Relaxed structures: Y5SnSe4

In Y5SnSe4, one Se atom in 12 was replaced by Te or I. All runs used one cell of 30 atoms, in which the atoms and the lattice relaxed.

Y5SnSe4 (I4/m), relaxed in PBEsol:
{"group": "I4/m", "cell": {"a": 9.157, "c": 5.792}, "sites": [["Se", "8h", 0.1026, 0.2999, 0], ["Sn", "2b", 0, 0, 0.5], ["Y", "2a", 0, 0, 0], ["Y", "8h", 0.1007, 0.3063, 0.5]]}

Y5SnSe4 (I4/m), relaxed in HSE06:
{"group": "I4/m", "cell": {"a": 9.251, "c": 5.85}, "sites": [["Se", "8h", 0.1014, 0.3012, 0], ["Sn", "2b", 0, 0, 0.5], ["Y", "2a", 0, 0, 0], ["Y", "8h", 0.1011, 0.304, 0.5]]}

Y5SnSe4 (I4/m), relaxed in HISS:
{"group": "I4/m", "cell": {"a": 9.25, "c": 5.848}, "sites": [["Se", "8h", 0.101, 0.3017, 0], ["Sn", "2b", 0, 0, 0.5], ["Y", "2a", 0, 0, 0], ["Y", "8h", 0.1015, 0.3031, 0.5]]}

Te substituting for Se in Y5SnSe4 (I4/m), 1 in 12, relaxed in r2SCAN:
30
Lattice="0.0029 9.3281 0 9.3243 0.0029 0 -4.6636 -4.6655 -8.8409" pbc="T T T"
Se -0.948 -2.816 -5.896
Y 5.604 -1.832 -5.882
Se 2.809 -0.936 -5.897
Y 0.002 -0.003 -5.891
Se -2.807 0.94 -5.94
Y 3.725 1.84 -5.877
Se 0.946 2.809 -5.897
Y -1.837 3.715 -5.879
Sn 4.664 4.67 -5.893
Y 1.84 5.609 -5.765
Y 6.5 0.946 -3.076
Y 2.824 -0.947 -2.962
Y 0.943 2.831 -2.959
Y 4.665 4.663 -2.95
Y -0.935 6.503 -2.964
Sn 0 0.004 -2.948
Se 3.716 1.85 -2.945
Se 7.473 3.729 -2.944
Se 1.856 5.605 -2.901
Se 5.609 7.475 -2.944
Te 6.518 0.959 0
Y 3.592 1.846 0
Se 0.901 2.827 0
Y 7.526 3.85 0
Sn 4.646 4.613 0
Y 1.833 5.606 0
Se 8.402 6.569 0
Y 5.585 7.391 0
Se 2.849 8.358 0
Y 0.111 9.298 0

Te substituting for Se in Y5SnSe4 (I4/m), 1 in 12, relaxed in PBEsol:
30
Lattice="0.0056 9.1981 0 9.1999 0.0056 0 -4.6027 -4.6019 -8.7266" pbc="T T T"
Se -2.755 0.938 -5.867
Se -0.949 -2.763 -5.821
Y 5.521 -1.778 -5.809
Se 2.756 -0.937 -5.824
Y 0.003 -0.003 -5.815
Y 3.681 1.787 -5.806
Se 0.946 2.759 -5.821
Y -1.785 3.669 -5.802
Sn 4.6 4.606 -5.818
Y 1.787 5.526 -5.688
Y 6.384 0.93 -3.039
Y 2.812 -0.927 -2.925
Sn -0.002 0.004 -2.909
Se 3.654 1.838 -2.906
Y 0.924 2.818 -2.918
Se 7.359 3.665 -2.903
Y 4.606 4.599 -2.911
Se 1.848 5.539 -2.86
Y -0.916 6.383 -2.921
Se 5.549 7.361 -2.906
Te 6.445 0.963 0
Y 3.543 1.789 0
Se 0.897 2.777 0
Y 7.454 3.814 0
Sn 4.584 4.543 0
Y 1.783 5.522 0
Se 8.285 6.506 0
Y 5.512 7.309 0
Se 2.808 8.223 0
Y 0.121 9.173 0

Te substituting for Se in Y5SnSe4 (I4/m), 1 in 12, relaxed in HSE06:
30
Lattice="0.0039 9.2944 0 9.2926 0.0039 0 -4.6482 -4.6491 -8.8163" pbc="T T T"
Se -0.948 -2.803 -5.884
Y 5.582 -1.816 -5.861
Se 2.796 -0.936 -5.885
Y 0.001 -0.002 -5.873
Se -2.794 0.938 -5.927
Y 3.718 1.826 -5.855
Se 0.945 2.798 -5.884
Y -1.826 3.704 -5.856
Sn 4.647 4.654 -5.878
Y 1.826 5.587 -5.744
Y 6.471 0.942 -3.072
Y 2.819 -0.942 -2.96
Y 0.938 2.829 -2.956
Y -0.927 6.471 -2.961
Sn -0.001 0.005 -2.938
Se 3.701 1.846 -2.932
Se 7.444 3.714 -2.931
Y 4.65 4.648 -2.943
Se 1.854 5.587 -2.889
Se 5.594 7.447 -2.932
Te 6.498 0.959 0
Y 3.578 1.833 0
Se 0.899 2.813 0
Y 7.509 3.842 0
Sn 4.631 4.593 0
Y 1.821 5.583 0
Se 8.373 6.552 0
Y 5.566 7.367 0
Se 2.842 8.324 0
Y 0.114 9.263 0

Te substituting for Se in Y5SnSe4 (I4/m), 1 in 12, relaxed in HISS:
30
Lattice="0.0037 9.2943 0 9.2914 0.0037 0 -4.6475 -4.649 -8.8129" pbc="T T T"
Se -0.943 -2.808 -5.88
Y 5.585 -1.825 -5.861
Se 2.802 -0.93 -5.88
Y 0.001 -0.001 -5.871
Se -2.8 0.934 -5.923
Y 3.713 1.835 -5.855
Se 0.941 2.803 -5.88
Y -1.833 3.7 -5.858
Sn 4.647 4.654 -5.875
Y 1.834 5.591 -5.746
Y 6.478 0.946 -3.067
Y 2.811 -0.945 -2.955
Y 0.941 2.82 -2.952
Y -0.931 6.48 -2.958
Sn 0 0.005 -2.938
Se 3.704 1.841 -2.933
Se 7.45 3.719 -2.933
Y 4.649 4.648 -2.942
Se 1.848 5.583 -2.89
Se 5.588 7.452 -2.933
Te 6.492 0.953 0
Y 3.578 1.84 0
Se 0.897 2.818 0
Y 7.5 3.835 0
Sn 4.631 4.594 0
Y 1.829 5.586 0
Se 8.374 6.543 0
Y 5.567 7.362 0
Se 2.843 8.329 0
Y 0.111 9.263 0

I substituting for Se in Y5SnSe4 (I4/m), 1 in 12, relaxed in r2SCAN:
30
Lattice="0.0019 9.3323 0 9.3216 0.0019 0 -4.6617 -4.6671 -8.8588" pbc="T T T"
Se -2.801 0.941 -5.998
Se -0.943 -2.822 -5.934
Y 5.599 -1.827 -5.874
Se 2.799 -0.945 -5.932
Y 0.002 -0.012 -5.897
Y 3.725 1.835 -5.857
Se 0.949 2.82 -5.93
Y -1.835 3.718 -5.854
Sn 4.646 4.679 -5.915
Y 1.83 5.618 -5.658
Y 6.49 0.953 -3.201
Y 2.825 -0.948 -3.004
Y 0.939 2.839 -2.985
Y 4.664 4.655 -2.962
Y -0.935 6.5 -3.002
Sn -0.016 0.012 -2.944
Se 3.719 1.845 -2.925
Se 7.46 3.722 -2.926
Se 1.861 5.608 -2.86
Se 5.61 7.487 -2.928
I 6.516 0.973 0
Y 3.465 1.862 0
Se 0.848 2.827 0
Y 7.567 3.966 0
Sn 4.648 4.555 0
Y 1.832 5.605 0
Se 8.413 6.629 0
Y 5.571 7.304 0
Se 2.902 8.345 0
Y 0.223 9.265 0

I substituting for Se in Y5SnSe4 (I4/m), 1 in 12, relaxed in PBEsol:
30
Lattice="0.0067 9.2007 0 9.2001 0.0067 0 -4.6034 -4.6037 -8.738" pbc="T T T"
Se 2.747 -0.947 -5.853
Se -2.75 0.938 -5.913
Se -0.946 -2.769 -5.848
Y 5.519 -1.773 -5.801
Y 0.003 -0.01 -5.82
Y 3.679 1.783 -5.789
Se 0.947 2.765 -5.844
Y -1.784 3.669 -5.781
Sn 4.586 4.614 -5.834
Y 1.779 5.528 -5.595
Y 6.375 0.931 -3.143
Y 2.813 -0.928 -2.957
Sn -0.018 0.01 -2.904
Se 3.657 1.835 -2.89
Y 0.922 2.824 -2.937
Se 7.35 3.657 -2.885
Y 4.606 4.593 -2.918
Y -0.917 6.38 -2.949
Se 5.551 7.369 -2.894
Se 1.853 5.542 -2.825
I 6.454 0.988 0
Y 3.438 1.8 0
Se 0.854 2.779 0
Y 7.491 3.921 0
Sn 4.589 4.493 0
Y 1.785 5.521 0
Se 8.303 6.562 0
Y 5.507 7.239 0
Se 2.856 8.208 0
Y 0.221 9.146 0

I substituting for Se in Y5SnSe4 (I4/m), 1 in 12, relaxed in HSE06:
30
Lattice="0.0037 9.2972 0 9.2879 0.0037 0 -4.6458 -4.6505 -8.8384" pbc="T T T"
Se -2.787 0.941 -5.992
Se -0.943 -2.808 -5.929
Se 2.784 -0.946 -5.928
Y 0 -0.01 -5.881
Se 0.948 2.806 -5.924
Sn 4.629 4.663 -5.904
Y 5.576 -1.809 -5.848
Y 3.715 1.82 -5.83
Y -1.821 3.706 -5.828
Y 1.815 5.593 -5.638
Y 6.457 0.946 -3.2
Y 2.821 -0.941 -3.01
Y 0.934 2.838 -2.991
Y 4.646 4.64 -2.957
Y -0.927 6.467 -3.009
Sn -0.017 0.012 -2.935
Se 3.703 1.842 -2.91
Se 7.429 3.705 -2.91
Se 5.594 7.457 -2.914
Se 1.858 5.592 -2.846
I 6.496 0.976 0
Y 3.453 1.85 0
Se 0.847 2.812 0
Y 7.552 3.958 0
Sn 4.636 4.535 0
Y 1.82 5.58 0
Se 8.383 6.613 0
Y 5.553 7.282 0
Se 2.895 8.309 0
Y 0.226 9.227 0

I substituting for Se in Y5SnSe4 (I4/m), 1 in 12, relaxed in HISS:
30
Lattice="0.0042 9.2955 0 9.2859 0.0042 0 -4.645 -4.6498 -8.8351" pbc="T T T"
Se -2.793 0.936 -5.989
Se -0.939 -2.812 -5.926
Se 2.79 -0.938 -5.923
Y 0 -0.009 -5.878
Se 0.943 2.812 -5.922
Sn 4.628 4.662 -5.902
Y 5.579 -1.817 -5.847
Y 3.71 1.829 -5.827
Y -1.829 3.702 -5.83
Y 1.823 5.598 -5.639
Y 6.464 0.953 -3.196
Y 2.812 -0.944 -3.005
Y 0.938 2.829 -2.989
Y 4.645 4.641 -2.958
Y -0.931 6.475 -3.008
Sn -0.017 0.013 -2.933
Se 3.706 1.838 -2.909
Se 7.435 3.712 -2.912
Se 5.588 7.462 -2.913
Se 1.852 5.586 -2.846
I 6.49 0.966 0
Y 3.455 1.855 0
Se 0.845 2.814 0
Y 7.542 3.948 0
Sn 4.636 4.535 0
Y 1.829 5.581 0
Se 8.383 6.602 0
Y 5.553 7.274 0
Se 2.898 8.313 0
Y 0.225 9.225 0
